Relaxed structures: CuCNS

In CuCNS, one C atom in 8 was replaced by Ga or Sb. All runs used one cell of 32 atoms, in which the atoms and the lattice relaxed.

Ga substituting for C in CuCNS (R3m), 1 in 8, spin-polarized, relaxed in r2SCAN:
32
Lattice="3.9076 -6.7696 0.0045 3.6981 6.6486 -0.0621 3.684 2.12 10.9471" pbc="T T T"
Cu 5.551 -3.588 0.068
Cu 3.593 -0.186 0.055
S 5.586 0.979 0.529
S 3.645 4.335 0.531
S 1.784 1.014 0.741
S 3.743 -2.361 0.802
C 5.62 1.072 2.182
C 3.741 4.324 2.184
C 3.765 -2.337 2.464
Ga 1.473 0.842 2.844
N 5.658 1.126 3.35
N 3.805 4.334 3.352
N 3.805 -2.304 3.631
N 8.332 0.297 4.33
Cu 6.561 0.927 5.023
Cu 4.078 5.22 5.024
Cu 2.146 1.247 5.318
Cu 3.923 -2.23 5.517
S 5.878 -1.112 6.099
S 3.93 2.275 6.098
S 7.744 2.345 6.373
S 5.89 5.554 6.382
C 3.702 2.133 7.731
C 5.846 -1.138 7.757
C 7.414 2.19 7.979
C 5.603 5.316 7.987
N 5.755 -1.198 8.918
N 3.592 2.061 8.892
N 7.27 2.002 9.12
N 5.375 5.268 9.128
Cu 9.252 5.329 10.736
Cu 3.645 2.086 10.788

Ga substituting for C in CuCNS (R3m), 1 in 8, spin-polarized, relaxed in PBEsol:
32
Lattice="3.8531 -6.673 0.001 3.6878 6.5776 -0.0184 3.7179 2.1446 10.9291" pbc="T T T"
Cu 5.544 -3.491 0.069
Cu 3.609 -0.136 0.063
S 5.563 0.998 0.561
S 3.648 4.311 0.564
S 1.79 1.025 0.727
S 3.721 -2.306 0.774
C 5.581 1.091 2.221
C 3.737 4.283 2.223
C 3.75 -2.281 2.44
Ga 1.443 0.827 2.838
N 5.618 1.145 3.396
N 3.801 4.29 3.398
N 3.803 -2.245 3.614
N 8.267 0.322 4.38
Cu 7.872 -1.526 5.067
Cu 6.47 0.909 5.063
Cu 2.128 1.233 5.373
Cu 3.908 -2.183 5.478
S 5.822 -1.084 6.095
S 3.916 2.266 6.099
S 7.686 2.332 6.348
S 5.856 5.5 6.354
C 3.72 2.148 7.74
C 5.818 -1.089 7.759
C 7.406 2.235 7.974
C 5.637 5.293 7.979
N 5.754 -1.129 8.929
N 3.641 2.097 8.912
N 7.312 2.068 9.13
N 5.449 5.287 9.136
Cu 3.691 2.123 10.79
Cu 9.273 5.348 10.775

Ga substituting for C in CuCNS (R3m), 1 in 8, spin-polarized, relaxed in HSE06:
32
Lattice="4.0776 -7.0658 0.0088 3.7671 6.8866 0.0167 3.9055 2.2413 11.0226" pbc="T T T"
Cu 5.736 -3.787 0.144
Cu 3.696 -0.233 0.125
S 5.725 0.981 0.611
S 3.718 4.447 0.613
S 1.781 1.005 0.716
S 3.883 -2.482 0.838
C 5.871 1.054 2.261
C 3.855 4.547 2.264
C 3.932 -2.438 2.503
Ga 1.359 0.779 2.767
N 6.012 1.091 3.413
N 3.958 4.657 3.415
N 3.997 -2.389 3.659
N 8.739 0.341 4.47
Cu 8.308 -1.507 5.145
Cu 6.93 0.9 5.135
Cu 2.309 1.348 5.381
Cu 4.129 -2.301 5.59
S 4.088 2.367 6.149
S 6.126 -1.164 6.175
S 7.99 2.448 6.47
S 6.097 5.728 6.479
C 6.123 -1.178 7.838
C 3.851 2.211 7.778
C 7.706 2.266 8.085
C 5.816 5.527 8.093
N 3.738 2.132 8.93
N 6.062 -1.225 8.993
N 7.589 2.101 9.224
N 5.626 5.479 9.233
Cu 9.621 5.532 10.93
Cu 7.592 9.054 10.866

Sb substituting for C in CuCNS (R3m), 1 in 8, spin-polarized, relaxed in r2SCAN:
32
Lattice="3.81 -6.6863 -0.0998 3.7993 6.6799 0.0995 3.8026 2.3897 10.9948" pbc="T T T"
Cu 3.769 -0.069 0.059
Cu 5.689 3.243 0.102
S 1.893 1.231 0.17
Cu 3.805 6.62 0.175
S 3.807 -2.303 0.733
S 3.775 4.375 0.839
S 5.69 1.053 0.872
C 3.911 -2.316 2.395
Sb 1.865 0.281 2.371
C 5.679 1.14 2.532
C 3.673 4.341 2.501
N 3.931 -2.246 3.559
N 5.672 1.204 3.695
N 1.79 1.666 3.671
N 3.656 4.4 3.665
Cu 5.757 -5.259 5.361
Cu 3.829 -2.075 5.445
Cu 7.579 -2.074 5.448
Cu 5.701 1.266 5.586
S 5.703 5.813 6.155
S 5.705 -0.96 6.274
S 7.571 2.414 6.339
S 3.836 2.42 6.358
C 5.697 5.913 7.818
C 5.702 -1 7.939
C 3.694 2.33 8.011
C 7.688 2.335 7.993
N 5.691 6.024 8.977
N 5.698 -1.014 9.104
N 7.821 2.254 9.147
N 3.557 2.251 9.164
Cu 9.499 -0.833 10.767

Sb substituting for C in CuCNS (R3m), 1 in 8, spin-polarized, relaxed in PBEsol:
32
Lattice="3.7717 -6.5951 -0.0893 3.7534 6.5845 0.0832 3.7509 2.3329 10.9461" pbc="T T T"
Cu 3.756 -0.065 0.028
Cu 5.629 3.223 0.089
Cu 3.736 6.531 0.128
S 1.874 1.183 0.198
S 3.773 -2.263 0.725
S 5.63 1.045 0.825
S 3.739 4.329 0.819
C 3.853 -2.269 2.393
Sb 1.864 0.268 2.445
C 5.618 1.105 2.491
C 3.646 4.303 2.486
N 5.53 -4.878 3.57
N 3.863 -2.201 3.564
N 5.608 1.151 3.663
N 3.626 4.357 3.658
Cu 5.669 -5.224 5.35
Cu 3.762 -2.062 5.431
Cu 7.504 -2.072 5.434
Cu 5.626 1.213 5.534
S 5.625 5.7 6.14
S 5.635 -0.98 6.235
S 3.78 2.348 6.288
S 7.476 2.347 6.271
C 5.626 5.784 7.808
C 5.631 -1.002 7.905
C 3.664 2.276 7.947
C 7.575 2.278 7.93
N 5.625 5.903 8.974
N 5.627 -1.007 9.077
N 3.53 2.204 9.109
N 7.708 2.199 9.091
Cu 9.394 -0.874 10.754

Sb substituting for C in CuCNS (R3m), 1 in 8, spin-polarized, relaxed in HSE06:
32
Lattice="3.9093 -6.8409 -0.0834 3.9085 6.8402 0.08 3.9043 2.4185 11.0534" pbc="T T T"
Cu 3.866 -0.046 0.04
Cu 5.844 3.35 0.093
Cu 3.924 6.8 0.133
S 1.945 1.234 0.281
S 3.909 -2.324 0.742
S 5.847 1.104 0.843
S 3.871 4.509 0.827
C 4.001 -2.342 2.406
Sb 1.908 0.229 2.423
C 5.84 1.17 2.506
C 3.785 4.478 2.491
N 4.025 -2.293 3.563
N 3.765 4.52 3.649
N 5.836 1.219 3.663
N 1.86 1.587 3.74
Cu 5.898 -5.433 5.476
Cu 3.938 -2.14 5.497
Cu 7.775 -2.131 5.496
Cu 5.864 1.283 5.598
S 5.86 5.92 6.218
S 5.857 -0.99 6.305
S 7.775 2.459 6.35
S 3.946 2.462 6.363
C 5.852 5.986 7.885
C 5.854 -1.019 7.972
C 3.829 2.385 8.02
C 7.868 2.392 8.008
N 5.844 6.059 9.039
N 5.849 -1.03 9.129
N 3.713 2.316 9.167
N 7.976 2.324 9.156
Cu 9.746 -0.92 10.895

Sb substituting for C in CuCNS (R3m), 1 in 8, spin-polarized, relaxed in PBE0-1/3:
32
Lattice="3.9128 -6.8467 -0.0882 3.9154 6.848 0.0858 3.9114 2.4306 11.0545" pbc="T T T"
Cu 3.875 -0.046 0.039
Cu 5.853 3.357 0.102
Cu 3.925 6.805 0.132
S 1.946 1.224 0.309
S 3.913 -2.326 0.743
S 5.855 1.103 0.839
S 3.878 4.516 0.831
C 4.007 -2.344 2.405
Sb 1.919 0.227 2.436
C 5.851 1.168 2.502
C 3.79 4.489 2.494
N 4.033 -2.296 3.557
N 3.769 4.533 3.646
N 5.85 1.214 3.653
N 1.891 1.589 3.741
Cu 5.888 -5.406 5.49
Cu 3.937 -2.129 5.501
Cu 7.789 -2.122 5.499
Cu 5.87 1.286 5.599
S 5.866 5.943 6.226
S 5.862 -0.985 6.305
S 7.782 2.471 6.349
S 3.953 2.473 6.357
C 5.86 5.996 7.892
C 5.86 -1.01 7.971
C 3.842 2.398 8.013
C 7.875 2.403 8.006
N 5.855 6.059 9.041
N 5.857 -1.018 9.123
N 7.979 2.339 9.15
N 3.731 2.333 9.155
Cu 9.761 -0.917 10.904
